Crystal record: Rb2PbGeO4 (C2)

Rb2PbGeO4 was derived from Cs2PbGeO4 (C2; itself made from RbSbO2 by substitution) by replacing Cs by Rb.

VASP relaxed the cell in r2SCAN, with PBE PAW potentials (O, Ge_d, Rb_sv, Pb_d), a 520 eV cutoff, Gaussian smearing of 0.02 eV. That geometry also served for the hybrid PBE0@PBE (GPAW). A copy was also relaxed with PBEsol (Quantum ESPRESSO).

Computing times, on virtual CPUs of a shared Intel Xeon server
Method | k-points | One run
r2SCAN (VASP) | 4×4×5 | not given
PBEsol (Quantum ESPRESSO) | 4×4×5 | 2.5 min on 2 CPUs
mBJ (VASP) | 4×4×5 | not given
PBE0@PBE (GPAW) | 3×3×3 | not given
One run is the wall time to compute the 8-atom cell from scratch, at fixed geometry with those k-points, plus any analysis of its bands, orbitals and charges, which differs between methods.

A machine-learned potential finds that this structure, once disturbed, distorts and gains at least 67 meV per atom. Spin-orbit coupling is left out of the properties listed below, though the crystal holds Pb.

data_Rb2PbGeO4
_symmetry_space_group_name_H-M 'C2'
_symmetry_Int_Tables_number 5
_cell_length_a 7.59
_cell_length_b 9.019
_cell_length_c 5.785
_cell_angle_alpha 90
_cell_angle_beta 120.14
_cell_angle_gamma 90
loop_
_atom_site_label
_atom_site_fract_x
_atom_site_fract_y
_atom_site_fract_z
O1 0.12 0.106 0.3313
O2 0.3055 0.4236 0.01
Ge1 0 0.027 0
Rb1 0 0.3582 0.5
Rb2 0 0.6325 0
Pb1 0 0.9232 0.5

Rb has 4 O at 2.75 to 3.03 Å.

Property | Method and value
Band gap (eV) | r2SCAN gives 2.99, PBE0@PBE gives 4.59, PBEsol gives 2.64
Formation energy (eV/atom) | r2SCAN gives −1.628, PBEsol gives −1.514
Volume per atom (Å³) | r2SCAN gives 21.40, PBEsol gives 21.23

In r2SCAN the gap is indirect; the valence edge is mainly O p; the conduction edge is mainly Pb p and O p.

At 0 K, the machine-learned potential SevenNet-0+D3(BJ) finds a vibration that is very soft or unstable.